Hexagonal Sc3Ru2NiSn3 from first principles

The starting structure is a calculated one from the Alexandria database (agm004504026).

Our DFT code relaxed the cell in r2SCAN, with our DFT code's soft PAW datasets, plane waves to 500 eV, Gaussian smearing of 0.1 eV. That geometry also served for the hybrid HSE06 (our DFT code). A copy was also relaxed with PBEsol (our DFT code).

Computing times, on virtual CPUs of a shared AMD EPYC server
Method | k-points | One run
r2SCAN (our DFT code) | 6×6×10 | 56 s on 2 CPUs
r2SCAN (VASP) | 6×6×10 | not given
PBEsol (our DFT code) | 6×6×10 | 69 s on 1 CPU
TASK (VASP) | 6×6×10 | not given
r2SCAN (our DFT code, second run) | 6×6×10 | 2.2 min on 6 CPUs
HSE06 (our DFT code) | 6×6×10 | 3.6 min on 8 CPUs
One run is the wall time to compute the 9-atom cell from scratch, at fixed geometry with those k-points, plus any analysis of its bands, orbitals and charges, which differs between methods.

The properties listed below are for a state with no moment on Ni. HSE06 tends to make a metal's bands too wide and its moments too large, so a GGA is often nearer to measurement. The density of states is a broadened average over interpolated bands, and can be 20% or more from the value at the Fermi level itself.

The crystal is hexagonal (P-62m). Its primitive cell in JSON:
{"lattice_angstrom": [[7.433, 0.0, 0.0], [-3.7165, 6.4371, 0.0], [0.0, 0.0, 3.4126]], "species": ["Sc", "Sc", "Sc", "Ni", "Ru", "Ru", "Sn", "Sn", "Sn"], "fractional": [[0.3959, 0.0, 0.0], [0.6041, 0.6041, 0.0], [0.0, 0.3959, 0.0], [0.0, 0.0, 0.0], [0.3333, 0.6667, 0.5], [0.6667, 0.3333, 0.5], [0.7334, 0.0, 0.5], [0.2666, 0.2666, 0.5], [0.0, 0.7334, 0.5]]}

Formation energy (eV/atom): r2SCAN gives −0.615, PBEsol gives −0.621
Volume per atom (Å³): r2SCAN gives 18.14, PBEsol gives 17.74
Bulk modulus (GPa): PBEsol gives 131
Density of states at E_F (states/eV per atom): r2SCAN gives 0.62, HSE06 gives 0.54, PBEsol gives 0.64
Shear modulus (GPa): PBEsol gives 54
Debye temperature from elasticity (K): PBEsol gives 337

It has no band gap in r2SCAN, and the states at the Fermi level are mainly Sc d and Ru d. It has none in HSE06 either.

At 0 K, PBEsol finds no imaginary vibration at the zone centre.